Relaxed structures: Ta2WMo3

Shear strain was applied to Ta2WMo3 between [001] and [100]. The strain is the decrease of the right angle between them, in hundredths of a radian. Indices refer to the conventional cell of the ordered crystal (Amm2). Only the atoms relaxed in the strained cells.

Ta2WMo3 (Amm2), relaxed in r2SCAN (VASP):
{"group": "Amm2", "cell": {"a": 3.195, "b": 4.585, "c": 13.454}, "sites": [["Mo", "2a", 0, 0, 0.3363], ["Mo", "2b", 0.5, 0, 0.4973], ["Mo", "2b", 0.5, 0, 0.8356], ["Ta", "2a", 0, 0, 0.6663], ["Ta", "2b", 0.5, 0, 0.1673], ["W", "2a", 0, 0, 0.9972]]}

Ta2WMo3 (Amm2), +2.25% shear strain between [001] and [100], relaxed in r2SCAN (VASP):
{"group": "Cm", "cell": {"a": 13.455, "b": 4.585, "c": 3.195, "beta": 91.29}, "sites": [["Mo", "2a", 0.0027, 0.5, 0.4999], ["Mo", "2a", 0.1637, 0.5, 0.0002], ["Mo", "2a", 0.1645, 0, 0.5006], ["Ta", "2a", 0.3327, 0.5, 0.4995], ["Ta", "2a", 0.3337, 0, 0.9998], ["W", "2a", 0.0027, 0, 0]]}

Ta2WMo3 (Amm2), +2.25% shear strain between [001] and [100], relaxed in PBE (VASP):
{"group": "Cm", "cell": {"a": 13.515, "b": 4.592, "c": 3.208, "beta": 91.29}, "sites": [["Mo", "2a", 0.0027, 0.5, 0.5], ["Mo", "2a", 0.1638, 0.5, 0.0002], ["Mo", "2a", 0.1645, 0, 0.5005], ["Ta", "2a", 0.3327, 0.5, 0.4995], ["Ta", "2a", 0.3336, 0, 0.9998], ["W", "2a", 0.0027, 0, 0.0001]]}

Ta2WMo3 (Amm2), +4.5% shear strain between [001] and [100], relaxed in r2SCAN (VASP):
{"group": "Cm", "cell": {"a": 13.458, "b": 4.585, "c": 3.196, "beta": 92.58}, "sites": [["Mo", "2a", 0.0027, 0.5, 0.4998], ["Mo", "2a", 0.1637, 0.5, 0.0004], ["Mo", "2a", 0.1645, 0, 0.5011], ["Ta", "2a", 0.3327, 0.5, 0.499], ["Ta", "2a", 0.3337, 0, 0.9996], ["W", "2a", 0.0027, 0, 0.0001]]}

Ta2WMo3 (Amm2), +4.5% shear strain between [001] and [100], relaxed in PBE (VASP):
{"group": "Cm", "cell": {"a": 13.517, "b": 4.592, "c": 3.208, "beta": 92.58}, "sites": [["Mo", "2a", 0.0027, 0.5, 0.5], ["Mo", "2a", 0.1638, 0.5, 0.0003], ["Mo", "2a", 0.1645, 0, 0.501], ["Ta", "2a", 0.3326, 0.5, 0.499], ["Ta", "2a", 0.3336, 0, 0.9996], ["W", "2a", 0.0027, 0, 0.0002]]}

Ta2WMo3 (Amm2), +6.75% shear strain between [001] and [100], relaxed in r2SCAN (VASP):
{"group": "Cm", "cell": {"a": 13.462, "b": 4.585, "c": 3.197, "beta": 93.87}, "sites": [["Mo", "2a", 0.0027, 0.5, 0.4999], ["Mo", "2a", 0.1638, 0.5, 0.0005], ["Mo", "2a", 0.1646, 0, 0.5015], ["Ta", "2a", 0.3327, 0.5, 0.4984], ["Ta", "2a", 0.3337, 0, 0.9993], ["W", "2a", 0.0027, 0, 0.0003]]}

Ta2WMo3 (Amm2), +6.75% shear strain between [001] and [100], relaxed in PBE (VASP):
{"group": "Cm", "cell": {"a": 13.522, "b": 4.592, "c": 3.209, "beta": 93.87}, "sites": [["Mo", "2a", 0.0026, 0.5, 0.5001], ["Mo", "2a", 0.1638, 0.5, 0.0003], ["Mo", "2a", 0.1646, 0, 0.5015], ["Ta", "2a", 0.3326, 0.5, 0.4984], ["Ta", "2a", 0.3336, 0, 0.9994], ["W", "2a", 0.0027, 0, 0.0004]]}
